Crystal record: W3ZrS4Te4 (P3m1)

This crystal was derived from W3MoS4Te4 (P3m1; itself made from WTe2 by substitution) by replacing Mo by Zr.

Method
We optimised the atoms and lattice with plane-wave r2SCAN+D3(BJ) in VASP, keeping the symmetry. For comparison we relaxed it with PBE+D3(BJ) (VASP).

Computing times, on virtual CPUs of a shared server
Method | k-points | One run
r2SCAN+D3(BJ) (VASP) | 12×12×2 | 3.7 min on 12 CPUs
PBE+D3(BJ) (VASP) | 12×12×2 | 6.3 min on 6 CPUs
One run is the wall time to compute the 12-atom cell from scratch, at fixed geometry with those k-points, plus any analysis of its bands, orbitals and charges, which differs between methods.

The density of states is a broadened average over interpolated bands, and can be 20% or more from the value at the Fermi level itself. The formation energy's elemental references include the S8 molecule.

Structure
data_W3ZrS4Te4
_symmetry_space_group_name_H-M 'P3m1'
_symmetry_Int_Tables_number 156
_cell_length_a 3.406
_cell_length_b 3.406
_cell_length_c 26.542
_cell_angle_alpha 90
_cell_angle_beta 90
_cell_angle_gamma 120
loop_
_atom_site_label
_atom_site_fract_x
_atom_site_fract_y
_atom_site_fract_z
S1 0.6667 0.3333 0.4383
S2 0.3333 0.6667 0.1931
S3 0.6667 0.3333 0.9302
S4 0.3333 0.6667 0.6843
Zr1 0.6667 0.3333 0.135
Te1 0.3333 0.6667 0.0531
Te2 0.6667 0.3333 0.313
Te3 0.3333 0.6667 0.559
Te4 0.6667 0.3333 0.805
W1 0.3333 0.6667 0.3837
W2 0.6667 0.3333 0.6297
W3 0.3333 0.6667 0.8757

Properties
Method | Formation energy (eV/atom) | Volume per atom (Å³) | Density of states within 0.4 eV of E_F (states/eV per atom)
r2SCAN+D3(BJ) | −0.624 | 22.22 | 0.27
PBE+D3(BJ) | −0.590 | 21.24 | 0.29

It has no band gap in r2SCAN+D3(BJ), and the states at the Fermi level are mainly Zr d and Te p.